Relaxed structures: CaMn4Al8

The amount of Ni in CaMn4Al8 was varied, by putting it in place of one Mn atom in cells of 26 and 13 atoms. In each cell the atoms and the lattice relaxed.

CaMn4Al8 (I4/mmm), not the ground state, relaxed in r2SCAN (our DFT code) (doubtful):
{"group": "I4/mmm", "cell": {"a": 8.779, "c": 4.885}, "sites": [["Al", "8i", 0, 0.3414, 0], ["Al", "8j", 0, 0.2221, 0.5], ["Ca", "2a", 0, 0, 0], ["Mn", "8f", 0.25, 0.25, 0.25]]}

CaMn4Al8 (I4/mmm), not the ground state, relaxed in AM05 (VASP) (doubtful):
{"group": "I4/mmm", "cell": {"a": 8.733, "c": 4.897}, "sites": [["Al", "8i", 0, 0.3397, 0], ["Al", "8j", 0, 0.2212, 0.5], ["Ca", "2a", 0, 0, 0], ["Mn", "8f", 0.25, 0.25, 0.25]]}

CaMn4Al8 (I4/mmm), not the ground state, relaxed in r2SCAN+rVV10 (our DFT code) (doubtful):
{"group": "I4/mmm", "cell": {"a": 8.764, "c": 4.876}, "sites": [["Al", "8i", 0, 0.3414, 0], ["Al", "8j", 0, 0.2217, 0.5], ["Ca", "2a", 0, 0, 0], ["Mn", "8f", 0.25, 0.25, 0.25]]}

CaMn4Al8 (I4/mmm), not the ground state, relaxed in HISS (our DFT code) (doubtful):
{"group": "I4/mmm", "cell": {"a": 8.772, "c": 4.915}, "sites": [["Al", "8i", 0, 0.3432, 0], ["Al", "8j", 0, 0.2327, 0.5], ["Ca", "2a", 0, 0, 0], ["Mn", "8f", 0.25, 0.25, 0.25]]}

CaMn4Al8 (I4/mmm), not the ground state, relaxed in HSE06 (our DFT code) (doubtful):
{"group": "I4/mmm", "cell": {"a": 8.796, "c": 4.837}, "sites": [["Al", "8i", 0, 0.3417, 0], ["Al", "8j", 0, 0.2181, 0.5], ["Ca", "2a", 0, 0, 0], ["Mn", "8f", 0.25, 0.25, 0.25]]}

Ni substituting for Mn in CaMn4Al8 (I4/mmm), 12.5% Ni, spin-polarized, relaxed in r2SCAN (our DFT code) (doubtful):
26
Lattice="-4.4304 -4.4304 2.5833 -4.4233 4.4141 -2.5998 -4.4487 -4.451 -7.8199" pbc="T T T"
Mn -11.087 -2.257 -9.116
Al -6.865 -0.005 -7.852
Al -10.29 -4.456 -7.8
Al -7.488 -4.461 -7.805
Ca -4.464 -4.449 -7.808
Al -8.891 -2.05 -7.782
Mn -11.084 -6.672 -6.529
Mn -6.656 -2.239 -6.519
Al -4.42 -2.428 -5.256
Al -8.876 -5.849 -5.214
Al -6.446 -4.473 -5.186
Al -8.866 -3.059 -5.241
Ca -8.848 -0.029 -5.23
Al -5.823 -0.017 -5.233
Ni -6.659 -6.661 -3.927
Mn -6.658 -2.236 -3.926
Al -7.452 -4.452 -2.654
Al -8.868 -2.042 -2.622
Al -4.422 -1.417 -2.62
Al -6.826 -0.016 -2.618
Al -4.441 1.391 -2.598
Mn -6.655 -6.651 -1.339
Mn -6.647 -2.228 -1.317
Mn -2.22 -2.22 -1.309
Al -6.467 -4.441 -0.017
Al -4.425 -2.415 -0.013

Ni substituting for Mn in CaMn4Al8 (I4/mmm), 12.5% Ni, spin-polarized, relaxed in PBEsol (our DFT code) (doubtful):
26
Lattice="-4.3505 -4.3503 2.5391 -4.3487 4.3411 -2.5526 -4.3653 -4.3671 -7.6746" pbc="T T T"
Al -7.285 -4.364 -7.661
Ca -4.376 -4.363 -7.663
Al -8.72 -1.998 -7.672
Al -6.744 -0.006 -7.669
Mn -10.875 -6.528 -6.405
Mn -6.536 -2.192 -6.397
Al -8.719 -5.788 -5.142
Al -6.328 -4.379 -5.126
Al -8.703 -2.947 -5.114
Al -4.352 -2.387 -5.123
Ca -8.696 -0.021 -5.132
Al -5.787 -0.021 -5.134
Ni -6.537 -6.538 -3.852
Mn -6.547 -2.207 -3.851
Mn -2.184 -2.183 -3.819
Al -7.271 -4.363 -2.565
Al -8.71 -1.98 -2.566
Al -4.354 -1.456 -2.576
Al -6.727 -0.013 -2.577
Al -4.353 1.438 -2.544
Mn -6.529 -2.184 -1.291
Mn -2.179 -2.179 -1.284
Mn -6.523 2.165 -1.301
Al -6.331 -4.355 -0.005
Al -4.347 -2.387 -0.016
Al -5.786 -0.005 -0.017

Ni substituting for Mn in CaMn4Al8 (I4/mmm), 12.5% Ni, spin-polarized, relaxed in r2SCAN+rVV10 (our DFT code) (doubtful):
26
Lattice="-4.4208 -4.4205 2.5769 -4.4141 4.4046 -2.5935 -4.4392 -4.4408 -7.8005" pbc="T T T"
Mn -11.064 -2.25 -9.094
Mn -6.64 -2.237 -9.089
Al -7.471 -4.451 -7.785
Al -10.269 -4.446 -7.783
Ca -4.454 -4.439 -7.789
Al -8.872 -2.042 -7.763
Al -6.854 -0.005 -7.833
Mn -6.642 -2.233 -6.503
Al -8.856 -5.837 -5.202
Al -6.429 -4.461 -5.173
Al -8.848 -3.051 -5.227
Al -4.411 -2.425 -5.243
Ca -8.829 -0.028 -5.217
Al -5.812 -0.016 -5.221
Ni -6.645 -6.646 -3.918
Mn -6.643 -2.23 -3.917
Al -7.435 -4.442 -2.646
Al -8.849 -2.033 -2.616
Al -4.413 -1.415 -2.614
Al -6.816 -0.016 -2.611
Al -4.431 1.389 -2.592
Mn -6.64 -6.637 -1.335
Mn -6.632 -2.223 -1.314
Mn -2.215 -2.215 -1.306
Al -6.449 -4.431 -0.018
Al -4.416 -2.414 -0.012

Ni substituting for Mn in CaMn4Al8 (I4/mmm), 12.5% Ni, spin-polarized, relaxed in HISS (our DFT code) (doubtful):
26
Lattice="-4.5256 -4.52 2.6814 -4.4972 4.4776 -2.7065 -4.5535 -4.5613 -8.1676" pbc="T T T"
Mn -6.81 -2.345 -9.496
Al -7 -0.003 -8.223
Al -10.485 -4.552 -8.106
Al -7.707 -4.573 -8.125
Ca -4.586 -4.562 -8.141
Al -9.119 -2.129 -8.096
Mn -6.834 -6.836 -6.798
Mn -6.795 -2.312 -6.809
Al -9.073 -3.185 -5.522
Al -4.472 -2.495 -5.522
Ca -9.004 -0.062 -5.476
Al -5.883 -0.052 -5.492
Al -9.042 -5.96 -5.414
Al -6.59 -4.621 -5.394
Ni -6.809 -6.811 -4.115
Mn -11.282 -2.309 -4.138
Mn -6.78 -2.279 -4.121
Al -7.631 -4.593 -2.83
Al -9.042 -2.126 -2.76
Al -4.511 -1.417 -2.769
Al -6.961 -0.034 -2.716
Al -4.526 1.354 -2.68
Mn -6.781 -2.292 -1.384
Mn -2.27 -2.27 -1.372
Al -6.602 -4.549 -0.052
Al -4.52 -2.457 -0.008

Ni substituting for Mn in CaMn4Al8 (I4/mmm), 12.5% Ni, spin-polarized, relaxed in HSE06 (our DFT code) (doubtful):
26
Lattice="-4.5069 -4.496 2.6807 -4.4826 4.4619 -2.6989 -4.5267 -4.5274 -8.1347" pbc="T T T"
Mn -6.772 -2.323 -9.463
Al -6.968 -0.002 -8.187
Al -10.449 -4.515 -8.078
Al -7.653 -4.539 -8.1
Ca -4.557 -4.527 -8.11
Al -9.064 -2.102 -8.067
Mn -6.788 -6.782 -6.772
Mn -6.763 -2.289 -6.78
Al -9.031 -3.141 -5.489
Al -4.462 -2.475 -5.493
Ca -8.969 -0.05 -5.45
Al -5.873 -0.038 -5.461
Al -9.002 -5.932 -5.39
Al -6.558 -4.576 -5.374
Ni -6.775 -6.768 -4.09
Mn -6.754 -2.254 -4.098
Al -7.584 -4.558 -2.802
Al -9.007 -2.104 -2.742
Al -4.49 -1.422 -2.745
Al -6.931 -0.024 -2.702
Al -4.51 1.372 -2.681
Mn -6.763 -6.753 -1.409
Mn -6.753 -2.273 -1.373
Mn -2.258 -2.256 -1.363
Al -6.575 -4.522 -0.043
Al -4.499 -2.442 -0.003

Ni substituting for Mn in CaMn4Al8 (I4/mmm), 25% Ni, spin-polarized, relaxed in r2SCAN (our DFT code) (doubtful):
{"group": "C2/m", "cell": {"a": 5.163, "b": 12.459, "c": 6.742, "beta": 111.72}, "sites": [["Al", "8j", 0.107, 0.388, 0.2289], ["Al", "8j", 0.1712, 0.1711, 0.3432], ["Ca", "2a", 0, 0, 0], ["Mn", "2c", 0, 0, 0.5], ["Mn", "4e", 0.25, 0.25, 0], ["Ni", "2d", 0, 0.5, 0.5]]}

Ni substituting for Mn in CaMn4Al8 (I4/mmm), 25% Ni, spin-polarized, relaxed in PBEsol (our DFT code) (doubtful):
{"group": "C2/m", "cell": {"a": 5.102, "b": 12.298, "c": 6.636, "beta": 112.1}, "sites": [["Al", "8j", 0.1119, 0.3874, 0.228], ["Al", "8j", 0.1632, 0.1697, 0.3365], ["Ca", "2a", 0, 0, 0], ["Mn", "2c", 0, 0, 0.5], ["Mn", "4e", 0.25, 0.25, 0], ["Ni", "2d", 0, 0.5, 0.5]]}

Ni substituting for Mn in CaMn4Al8 (I4/mmm), 25% Ni, spin-polarized, relaxed in AM05 (VASP) (doubtful):
{"group": "C2/m", "cell": {"a": 5.102, "b": 12.3, "c": 6.637, "beta": 112.09}, "sites": [["Al", "8j", 0.111, 0.3877, 0.2275], ["Al", "8j", 0.1644, 0.1701, 0.3377], ["Ca", "2a", 0, 0, 0], ["Mn", "2c", 0, 0, 0.5], ["Mn", "4e", 0.25, 0.25, 0], ["Ni", "2d", 0, 0.5, 0.5]]}

Ni substituting for Mn in CaMn4Al8 (I4/mmm), 25% Ni, spin-polarized, relaxed in r2SCAN+rVV10 (our DFT code) (doubtful):
{"group": "C2/m", "cell": {"a": 5.148, "b": 12.437, "c": 6.725, "beta": 111.72}, "sites": [["Al", "8j", 0.1069, 0.3882, 0.2285], ["Al", "8j", 0.1709, 0.1711, 0.343], ["Ca", "2a", 0, 0, 0], ["Mn", "2c", 0, 0, 0.5], ["Mn", "4e", 0.25, 0.25, 0], ["Ni", "2d", 0, 0.5, 0.5]]}

Ni substituting for Mn in CaMn4Al8 (I4/mmm), 25% Ni, spin-polarized, relaxed in HISS (our DFT code) (doubtful):
{"group": "C2/m", "cell": {"a": 5.348, "b": 12.618, "c": 6.878, "beta": 111.82}, "sites": [["Al", "8j", 0.1071, 0.3896, 0.2347], ["Al", "8j", 0.179, 0.1715, 0.3506], ["Ca", "2a", 0, 0, 0], ["Mn", "2c", 0, 0, 0.5], ["Mn", "4e", 0.25, 0.25, 0], ["Ni", "2d", 0, 0.5, 0.5]]}

Ni substituting for Mn in CaMn4Al8 (I4/mmm), 25% Ni, spin-polarized, relaxed in HSE06 (our DFT code) (doubtful):
{"group": "C2/m", "cell": {"a": 5.339, "b": 12.585, "c": 6.864, "beta": 111.95}, "sites": [["Al", "8j", 0.1075, 0.3889, 0.2336], ["Al", "8j", 0.178, 0.1712, 0.3484], ["Ca", "2a", 0, 0, 0], ["Mn", "2c", 0, 0, 0.5], ["Mn", "4e", 0.25, 0.25, 0], ["Ni", "2d", 0, 0.5, 0.5]]}
